Relaxed structures: ZrMo2Si6

In ZrMo2Si6, every Mo atom was replaced by Ti, Nb or W. Each began in the structure of ZrMo2Si6, and the atoms and the lattice relaxed within its symmetry.

ZrMo2Si6 (C222), relaxed in PBEsol (our DFT code):
{"group": "C222", "cell": {"a": 4.795, "b": 8.145, "c": 6.526}, "sites": [["Mo", "4k", 0.25, 0.25, 0.8316], ["Si", "4h", 0, 0.1574, 0.5], ["Si", "8l", 0.2372, 0.085, 0.1621], ["Zr", "2c", 0, 0.5, 0.5]]}

ZrMo2Si6 (C222), relaxed in WC (GPAW):
{"group": "C222", "cell": {"a": 4.804, "b": 8.168, "c": 6.545}, "sites": [["Mo", "4k", 0.25, 0.25, 0.832], ["Si", "4h", 0, 0.1576, 0.5], ["Si", "8l", 0.238, 0.0847, 0.1619], ["Zr", "2c", 0, 0.5, 0.5]]}

ZrMo2Si6 (C222), relaxed in MS1 (VASP):
{"group": "C222", "cell": {"a": 4.826, "b": 8.18, "c": 6.528}, "sites": [["Mo", "4k", 0.25, 0.25, 0.8313], ["Si", "4h", 0, 0.1559, 0.5], ["Si", "8l", 0.2362, 0.0852, 0.162], ["Zr", "2c", 0, 0.5, 0.5]]}

ZrMo2Si6 (C222), relaxed in r2SCAN+rVV10 (our DFT code):
{"group": "C222", "cell": {"a": 4.816, "b": 8.165, "c": 6.525}, "sites": [["Mo", "4k", 0.25, 0.25, 0.8312], ["Si", "4h", 0, 0.1562, 0.5], ["Si", "8l", 0.235, 0.0853, 0.162], ["Zr", "2c", 0, 0.5, 0.5]]}

ZrMo2Si6 (C222), relaxed in HSE06 (our DFT code):
{"group": "C222", "cell": {"a": 4.81, "b": 8.157, "c": 6.505}, "sites": [["Mo", "4k", 0.25, 0.25, 0.8308], ["Si", "4h", 0, 0.1559, 0.5], ["Si", "8l", 0.2356, 0.0859, 0.162], ["Zr", "2c", 0, 0.5, 0.5]]}

ZrTi2Si6 (C222), relaxed in PBEsol (our DFT code):
{"group": "C222", "cell": {"a": 4.815, "b": 8.256, "c": 6.652}, "sites": [["Si", "4h", 0, 0.1609, 0.5], ["Si", "8l", 0.2394, 0.0834, 0.1602], ["Ti", "4k", 0.25, 0.25, 0.8322], ["Zr", "2c", 0, 0.5, 0.5]]}

ZrTi2Si6 (C222), relaxed in WC (GPAW):
{"group": "C222", "cell": {"a": 4.828, "b": 8.273, "c": 6.664}, "sites": [["Si", "4h", 0, 0.1607, 0.5], ["Si", "8l", 0.2395, 0.0834, 0.1602], ["Ti", "4k", 0.25, 0.25, 0.8322], ["Zr", "2c", 0, 0.5, 0.5]]}

ZrTi2Si6 (C222), relaxed in MS1 (VASP):
{"group": "C222", "cell": {"a": 4.863, "b": 8.32, "c": 6.668}, "sites": [["Si", "4h", 0, 0.1592, 0.5], ["Si", "8l", 0.238, 0.0827, 0.1598], ["Ti", "4k", 0.25, 0.25, 0.8316], ["Zr", "2c", 0, 0.5, 0.5]]}

ZrTi2Si6 (C222), relaxed in r2SCAN+rVV10 (our DFT code):
{"group": "C222", "cell": {"a": 4.841, "b": 8.286, "c": 6.663}, "sites": [["Si", "4h", 0, 0.1597, 0.5], ["Si", "8l", 0.2369, 0.0829, 0.16], ["Ti", "4k", 0.25, 0.25, 0.8322], ["Zr", "2c", 0, 0.5, 0.5]]}

ZrTi2Si6 (C222), relaxed in HSE06 (our DFT code):
{"group": "C222", "cell": {"a": 4.836, "b": 8.284, "c": 6.648}, "sites": [["Si", "4h", 0, 0.1602, 0.5], ["Si", "8l", 0.2374, 0.0829, 0.16], ["Ti", "4k", 0.25, 0.25, 0.8324], ["Zr", "2c", 0, 0.5, 0.5]]}

ZrNb2Si6 (C222), relaxed in PBEsol (our DFT code):
{"group": "C222", "cell": {"a": 4.849, "b": 8.336, "c": 6.658}, "sites": [["Nb", "4k", 0.25, 0.25, 0.8324], ["Si", "4h", 0, 0.1568, 0.5], ["Si", "8l", 0.2405, 0.0824, 0.1624], ["Zr", "2c", 0, 0.5, 0.5]]}

ZrNb2Si6 (C222), relaxed in WC (GPAW):
{"group": "C222", "cell": {"a": 4.858, "b": 8.353, "c": 6.67}, "sites": [["Nb", "4k", 0.25, 0.25, 0.8323], ["Si", "4h", 0, 0.1567, 0.5], ["Si", "8l", 0.2406, 0.0824, 0.1622], ["Zr", "2c", 0, 0.5, 0.5]]}

ZrNb2Si6 (C222), relaxed in MS1 (VASP):
{"group": "C222", "cell": {"a": 4.88, "b": 8.377, "c": 6.668}, "sites": [["Nb", "4k", 0.25, 0.25, 0.8321], ["Si", "4h", 0, 0.1548, 0.5], ["Si", "8l", 0.2401, 0.0825, 0.1617], ["Zr", "2c", 0, 0.5, 0.5]]}

ZrNb2Si6 (C222), relaxed in r2SCAN+rVV10 (our DFT code):
{"group": "C222", "cell": {"a": 4.874, "b": 8.368, "c": 6.667}, "sites": [["Nb", "4k", 0.25, 0.25, 0.8323], ["Si", "4h", 0, 0.1553, 0.5], ["Si", "8l", 0.2388, 0.0821, 0.162], ["Zr", "2c", 0, 0.5, 0.5]]}

ZrNb2Si6 (C222), relaxed in HSE06 (our DFT code):
{"group": "C222", "cell": {"a": 4.867, "b": 8.358, "c": 6.653}, "sites": [["Nb", "4k", 0.25, 0.25, 0.8324], ["Si", "4h", 0, 0.1553, 0.5], ["Si", "8l", 0.2398, 0.0824, 0.1618], ["Zr", "2c", 0, 0.5, 0.5]]}

ZrW2Si6 (C222), relaxed in PBEsol (our DFT code):
{"group": "C222", "cell": {"a": 4.796, "b": 8.142, "c": 6.53}, "sites": [["Si", "4h", 0, 0.157, 0.5], ["Si", "8l", 0.2383, 0.0838, 0.1629], ["W", "4k", 0.25, 0.25, 0.8321], ["Zr", "2c", 0, 0.5, 0.5]]}

ZrW2Si6 (C222), relaxed in WC (GPAW):
{"group": "C222", "cell": {"a": 4.806, "b": 8.164, "c": 6.548}, "sites": [["Si", "4h", 0, 0.1572, 0.5], ["Si", "8l", 0.2389, 0.0836, 0.1628], ["W", "4k", 0.25, 0.25, 0.8325], ["Zr", "2c", 0, 0.5, 0.5]]}

ZrW2Si6 (C222), relaxed in MS1 (VASP):
{"group": "C222", "cell": {"a": 4.823, "b": 8.161, "c": 6.524}, "sites": [["Si", "4h", 0, 0.1555, 0.5], ["Si", "8l", 0.2375, 0.0842, 0.1626], ["W", "4k", 0.25, 0.25, 0.8315], ["Zr", "2c", 0, 0.5, 0.5]]}

ZrW2Si6 (C222), relaxed in r2SCAN+rVV10 (our DFT code):
{"group": "C222", "cell": {"a": 4.812, "b": 8.152, "c": 6.527}, "sites": [["Si", "4h", 0, 0.156, 0.5], ["Si", "8l", 0.2363, 0.0841, 0.1628], ["W", "4k", 0.25, 0.25, 0.8319], ["Zr", "2c", 0, 0.5, 0.5]]}

ZrW2Si6 (C222), relaxed in HSE06 (our DFT code):
{"group": "C222", "cell": {"a": 4.816, "b": 8.155, "c": 6.512}, "sites": [["Si", "4h", 0, 0.1556, 0.5], ["Si", "8l", 0.2368, 0.0845, 0.1631], ["W", "4k", 0.25, 0.25, 0.8312], ["Zr", "2c", 0, 0.5, 0.5]]}
